Relaxed structures: Al6N5As

In Al6N5As, one As atom in 4 was replaced by Si, Ge or Se. All runs used one cell of 48 atoms, in which the atoms and the lattice relaxed.

Al6N5As (R3), relaxed in r2SCAN:
{"group": "R3", "cell": {"a": 5.637, "c": 15.682}, "sites": [["Al", "3a", 0, 0, 0.1536], ["Al", "3a", 0, 0, 0.4922], ["Al", "3a", 0, 0, 0.8385], ["Al", "9b", 0.0074, 0.6124, 0.338], ["As", "3a", 0, 0, 0.2991], ["N", "3a", 0, 0, 0.6205], ["N", "3a", 0, 0, 0.9634], ["N", "9b", 0.0091, 0.6852, 0.793]]}

Al6N5As (R3), relaxed in r2SCAN+D3(BJ):
{"group": "R3", "cell": {"a": 5.618, "c": 15.618}, "sites": [["Al", "3a", 0, 0, 0.1537], ["Al", "3a", 0, 0, 0.4919], ["Al", "3a", 0, 0, 0.8386], ["Al", "9b", 0.0075, 0.612, 0.3379], ["As", "3a", 0, 0, 0.2993], ["N", "3a", 0, 0, 0.6201], ["N", "3a", 0, 0, 0.9634], ["N", "9b", 0.0091, 0.6853, 0.7931]]}

Si substituting for As in Al6N5As (R3), 1 in 4, spin-polarized, relaxed in r2SCAN:
{"group": "R3", "cell": {"a": 11.301, "c": 15.615}, "sites": [["Al", "3a", 0, 0, 0.1538], ["Al", "3a", 0, 0, 0.4926], ["Al", "3a", 0, 0, 0.8387], ["Al", "9b", 0.0013, 0.5013, 0.4921], ["Al", "9b", 0.0301, 0.1695, 0.0048], ["Al", "9b", 0.0333, 0.6702, 0.004], ["Al", "9b", 0.1381, 0.468, 0.002], ["Al", "9b", 0.1621, 0.026, 0.6712], ["Al", "9b", 0.1666, 0.3335, 0.4869], ["Al", "9b", 0.1669, 0.8325, 0.1717], ["As", "9b", 0.1656, 0.832, 0.6334], ["N", "3a", 0, 0, 0.6203], ["N", "3a", 0, 0, 0.9641], ["N", "9b", 0.003, 0.5012, 0.6199], ["N", "9b", 0.0089, 0.1704, 0.1279], ["N", "9b", 0.0099, 0.6711, 0.1263], ["N", "9b", 0.1617, 0.0048, 0.7932], ["N", "9b", 0.1617, 0.4909, 0.1259], ["N", "9b", 0.1678, 0.3363, 0.2961], ["Si", "3a", 0, 0, 0.3047]]}

Si substituting for As in Al6N5As (R3), 1 in 4, spin-polarized, relaxed in PBEsol:
{"group": "R3", "cell": {"a": 11.311, "c": 15.613}, "sites": [["Al", "3a", 0, 0, 0.1548], ["Al", "3a", 0, 0, 0.4917], ["Al", "3a", 0, 0, 0.8389], ["Al", "9b", 0.0011, 0.5012, 0.4909], ["Al", "9b", 0.0315, 0.1697, 0.0047], ["Al", "9b", 0.0355, 0.6704, 0.004], ["Al", "9b", 0.1372, 0.467, 0.0022], ["Al", "9b", 0.1618, 0.027, 0.6711], ["Al", "9b", 0.1667, 0.3336, 0.4872], ["Al", "9b", 0.167, 0.8327, 0.1719], ["As", "9b", 0.1651, 0.8314, 0.6346], ["N", "3a", 0, 0, 0.6192], ["N", "3a", 0, 0, 0.9638], ["N", "9b", 0.0029, 0.5009, 0.6187], ["N", "9b", 0.009, 0.1707, 0.1279], ["N", "9b", 0.0103, 0.6713, 0.1265], ["N", "9b", 0.1615, 0.4907, 0.1263], ["N", "9b", 0.1616, 0.005, 0.7934], ["N", "9b", 0.1676, 0.3362, 0.296], ["Si", "3a", 0, 0, 0.3057]]}

Si substituting for As in Al6N5As (R3), 1 in 4, spin-polarized, relaxed in r2SCAN+D3(BJ):
{"group": "R3", "cell": {"a": 11.264, "c": 15.552}, "sites": [["Al", "3a", 0, 0, 0.1539], ["Al", "3a", 0, 0, 0.4925], ["Al", "3a", 0, 0, 0.8388], ["Al", "9b", 0.0013, 0.5013, 0.4917], ["Al", "9b", 0.0304, 0.1696, 0.0048], ["Al", "9b", 0.0337, 0.6703, 0.004], ["Al", "9b", 0.1379, 0.4678, 0.002], ["Al", "9b", 0.162, 0.0262, 0.6712], ["Al", "9b", 0.1666, 0.3335, 0.4869], ["Al", "9b", 0.1669, 0.8325, 0.1717], ["As", "9b", 0.1655, 0.8319, 0.6337], ["N", "3a", 0, 0, 0.62], ["N", "3a", 0, 0, 0.9642], ["N", "9b", 0.003, 0.5012, 0.6195], ["N", "9b", 0.009, 0.1705, 0.128], ["N", "9b", 0.01, 0.6712, 0.1264], ["N", "9b", 0.1617, 0.0048, 0.7934], ["N", "9b", 0.1618, 0.4909, 0.1259], ["N", "9b", 0.1677, 0.3363, 0.2961], ["Si", "3a", 0, 0, 0.305]]}

Ge substituting for As in Al6N5As (R3), 1 in 4, spin-polarized, relaxed in r2SCAN:
{"group": "R3", "cell": {"a": 11.305, "c": 15.615}, "sites": [["Al", "3a", 0, 0, 0.1535], ["Al", "3a", 0, 0, 0.4924], ["Al", "3a", 0, 0, 0.8387], ["Al", "9b", 0.0013, 0.5014, 0.492], ["Al", "9b", 0.03, 0.1694, 0.0047], ["Al", "9b", 0.0335, 0.6702, 0.004], ["Al", "9b", 0.1373, 0.4672, 0.0022], ["Al", "9b", 0.1619, 0.0259, 0.6711], ["Al", "9b", 0.1667, 0.3336, 0.4869], ["Al", "9b", 0.1669, 0.8325, 0.1717], ["As", "9b", 0.1654, 0.8318, 0.6335], ["Ge", "3a", 0, 0, 0.3049], ["N", "3a", 0, 0, 0.6202], ["N", "3a", 0, 0, 0.9641], ["N", "9b", 0.0032, 0.5012, 0.6199], ["N", "9b", 0.0089, 0.1704, 0.1279], ["N", "9b", 0.01, 0.6711, 0.1263], ["N", "9b", 0.1614, 0.4906, 0.1259], ["N", "9b", 0.1617, 0.0048, 0.7932], ["N", "9b", 0.1678, 0.3365, 0.2961]]}

Ge substituting for As in Al6N5As (R3), 1 in 4, spin-polarized, relaxed in PBEsol:
{"group": "R3", "cell": {"a": 11.316, "c": 15.614}, "sites": [["Al", "3a", 0, 0, 0.1543], ["Al", "3a", 0, 0, 0.4916], ["Al", "3a", 0, 0, 0.8389], ["Al", "9b", 0.0012, 0.5013, 0.4908], ["Al", "9b", 0.0314, 0.1696, 0.0046], ["Al", "9b", 0.0358, 0.6704, 0.004], ["Al", "9b", 0.1364, 0.4661, 0.0023], ["Al", "9b", 0.1617, 0.0269, 0.6711], ["Al", "9b", 0.1668, 0.3338, 0.4873], ["Al", "9b", 0.167, 0.8327, 0.1719], ["As", "9b", 0.1649, 0.8312, 0.6347], ["Ge", "3a", 0, 0, 0.3059], ["N", "3a", 0, 0, 0.6191], ["N", "3a", 0, 0, 0.9638], ["N", "9b", 0.0031, 0.501, 0.6187], ["N", "9b", 0.009, 0.1706, 0.1278], ["N", "9b", 0.0104, 0.6713, 0.1265], ["N", "9b", 0.1611, 0.4904, 0.1263], ["N", "9b", 0.1616, 0.005, 0.7934], ["N", "9b", 0.1676, 0.3364, 0.296]]}

Ge substituting for As in Al6N5As (R3), 1 in 4, spin-polarized, relaxed in r2SCAN+D3(BJ):
{"group": "R3", "cell": {"a": 11.268, "c": 15.552}, "sites": [["Al", "3a", 0, 0, 0.1536], ["Al", "3a", 0, 0, 0.4923], ["Al", "3a", 0, 0, 0.8388], ["Al", "9b", 0.0013, 0.5014, 0.4917], ["Al", "9b", 0.0302, 0.1695, 0.0047], ["Al", "9b", 0.0339, 0.6703, 0.004], ["Al", "9b", 0.1371, 0.467, 0.0021], ["Al", "9b", 0.1619, 0.0261, 0.6711], ["Al", "9b", 0.1667, 0.3336, 0.487], ["Al", "9b", 0.167, 0.8325, 0.1717], ["As", "9b", 0.1654, 0.8317, 0.6337], ["Ge", "3a", 0, 0, 0.3052], ["N", "3a", 0, 0, 0.6199], ["N", "3a", 0, 0, 0.9641], ["N", "9b", 0.0032, 0.5012, 0.6195], ["N", "9b", 0.0089, 0.1704, 0.128], ["N", "9b", 0.0101, 0.6712, 0.1264], ["N", "9b", 0.1614, 0.4906, 0.126], ["N", "9b", 0.1616, 0.0048, 0.7933], ["N", "9b", 0.1678, 0.3365, 0.2961]]}

Se substituting for As in Al6N5As (R3), 1 in 4, relaxed in r2SCAN:
{"group": "R3", "cell": {"a": 11.27, "c": 15.768}, "sites": [["Al", "3a", 0, 0, 0.1488], ["Al", "3a", 0, 0, 0.4958], ["Al", "3a", 0, 0, 0.8383], ["Al", "9b", 0.0003, 0.5004, 0.1532], ["Al", "9b", 0.0005, 0.5003, 0.4927], ["Al", "9b", 0.0281, 0.67, 0.0054], ["Al", "9b", 0.0317, 0.1709, 0.0049], ["Al", "9b", 0.1352, 0.4652, 0.0057], ["Al", "9b", 0.1639, 0.0288, 0.6724], ["Al", "9b", 0.1659, 0.832, 0.1711], ["As", "9b", 0.0006, 0.4981, 0.2982], ["N", "3a", 0, 0, 0.6217], ["N", "3a", 0, 0, 0.9635], ["N", "9b", 0.0019, 0.5019, 0.9625], ["N", "9b", 0.0078, 0.6708, 0.1263], ["N", "9b", 0.0092, 0.171, 0.1271], ["N", "9b", 0.1625, 0.0045, 0.7932], ["N", "9b", 0.165, 0.4935, 0.1248], ["N", "9b", 0.1668, 0.8312, 0.9546], ["Se", "3a", 0, 0, 0.2961]]}

Se substituting for As in Al6N5As (R3), 1 in 4, relaxed in PBEsol:
{"group": "R3", "cell": {"a": 11.28, "c": 15.763}, "sites": [["Al", "3a", 0, 0, 0.1492], ["Al", "3a", 0, 0, 0.4949], ["Al", "3a", 0, 0, 0.8387], ["Al", "9b", 0.0005, 0.5006, 0.1536], ["Al", "9b", 0.0006, 0.5002, 0.4916], ["Al", "9b", 0.0292, 0.6703, 0.0053], ["Al", "9b", 0.0333, 0.1713, 0.0049], ["Al", "9b", 0.1341, 0.4638, 0.0056], ["Al", "9b", 0.1638, 0.0303, 0.6725], ["Al", "9b", 0.166, 0.832, 0.1713], ["As", "9b", 0.0008, 0.4978, 0.2993], ["N", "3a", 0, 0, 0.6207], ["N", "3a", 0, 0, 0.9634], ["N", "9b", 0.0019, 0.5021, 0.9624], ["N", "9b", 0.0081, 0.671, 0.1265], ["N", "9b", 0.0095, 0.1712, 0.1272], ["N", "9b", 0.1624, 0.0048, 0.7935], ["N", "9b", 0.165, 0.4933, 0.1249], ["N", "9b", 0.1667, 0.8311, 0.9534], ["Se", "3a", 0, 0, 0.297]]}

Se substituting for As in Al6N5As (R3), 1 in 4, relaxed in r2SCAN+D3(BJ):
{"group": "R3", "cell": {"a": 11.232, "c": 15.706}, "sites": [["Al", "3a", 0, 0, 0.1488], ["Al", "3a", 0, 0, 0.4956], ["Al", "3a", 0, 0, 0.8385], ["Al", "9b", 0.0004, 0.5005, 0.1533], ["Al", "9b", 0.0005, 0.5003, 0.4925], ["Al", "9b", 0.0282, 0.6701, 0.0053], ["Al", "9b", 0.032, 0.171, 0.0049], ["Al", "9b", 0.135, 0.465, 0.0056], ["Al", "9b", 0.1639, 0.0291, 0.6724], ["Al", "9b", 0.1659, 0.832, 0.1711], ["As", "9b", 0.0007, 0.498, 0.2984], ["N", "3a", 0, 0, 0.6214], ["N", "3a", 0, 0, 0.9635], ["N", "9b", 0.0019, 0.502, 0.9625], ["N", "9b", 0.0078, 0.6709, 0.1264], ["N", "9b", 0.0092, 0.1711, 0.1271], ["N", "9b", 0.1625, 0.0045, 0.7933], ["N", "9b", 0.1651, 0.4935, 0.1248], ["N", "9b", 0.1668, 0.8312, 0.9542], ["Se", "3a", 0, 0, 0.2962]]}
